Magnetic moments of GeV4O7 (P63)

The starting structure is that of Mn4SiO7 (P63), with Mn replaced by V, and Si replaced by Ge.

VASP relaxed the atoms and the lattice in PBE+U, with PBE PAW potentials (O, V_pv, Ge_d), a 520 eV cutoff, Gaussian smearing of 0.05 eV, U = 3.25 eV on V d and 3×3×5 k-points along the computed cell's own vectors. r2SCAN was run once at that geometry, with no U, from the same starting spins. The spins are collinear and spin–orbit coupling is left out, so no moment has an orbital part. An atom's moment is the part within a sphere round it, so the atoms' moments needn't add up to the cell's. In a test, such moments on V to Ni lay typically 0.2 to 0.4 μB from measured ordered moments. In a test, a search of spin orders like the one below ended with antiparallel spins for three in four known antiferromagnets, and with parallel ones for seven in eight ferromagnets.

Computing times, on virtual CPUs of a shared server
Method | k-points | Work | Runs | Total CPU time
PBE+U (VASP) | 3×3×5 | 1 cell of 24 atoms, relaxed | 6 | 4.4 h
r2SCAN (VASP) | 3×3×5 | 1 cell of 24 atoms, fixed geometry | 1 | 41 min
A total includes any relaxation, mostly from another method's geometry, and further runs for band edges, spin states, other properties or references, whose cells and meshes can differ.

In a metal, r2SCAN tends to overstate moments. The PBE+U formation energy is against the pure elements, each relaxed by the same method but with no U on V. It includes the fitted corrections of Wang et al. (2021) that the Materials Project uses: −0.687 eV for each O and −1.700 eV for each V. In a test on known compounds, such values lay typically 0.05 eV per atom from measured enthalpies, and over 0.18 in one case of ten. It doesn't show whether the crystal is stable against other compounds.

Property | Method and value
Net spin moment of the 24-atom cell | PBE+U gives 20.00 μB, r2SCAN gives 18.80 μB
Formation energy | PBE+U gives −2.240 eV/atom
Volume | PBE+U gives 11.54 Å³ per atom

In PBE+U the state given has parallel spins, and no gap or one of under 0.1 eV. Its spins started with sizes of 3 μB on V. The crystal was first relaxed from a start with parallel spins, and two other patterns of signs were then tried at that geometry. The first state is the one given. The nearest other had antiparallel spins that cancel, and lay 46 meV per atom of V above it. An order that wasn't tried may lie lower. The relaxation kept the symmetry of the atoms and their starting spins. Any distortions of under 0.02 Å were then averaged out. r2SCAN reached another spin state than PBE+U did.

The crystal is hexagonal, P63 (No. 173), with a = 7.936 Å, c = 5.076 Å. These and the sites are of the conventional cell, and the computed one has 24 atoms.

Element | Site | Position | Spin moment in PBE+U (μB) | Spin moment in r2SCAN (μB)
O | 2b | 2/3, 1/3, 0.1998 | −0.01 | 0.00
O | 6c | 0.2243, 0.1660, 0.2441 | −0.05 | −0.04
O | 6c | 0.1154, 0.4948, 0.2209 | −0.01 | 0.00
V | 2a | 0, 0, 0.4929 | 1.96 | 1.44
V | 6c | 0.2823, 0.4025, 0.4852 | 2.48 | 2.41
Ge | 2b | 1/3, 2/3, 0.0488 | 0.03 | 0.04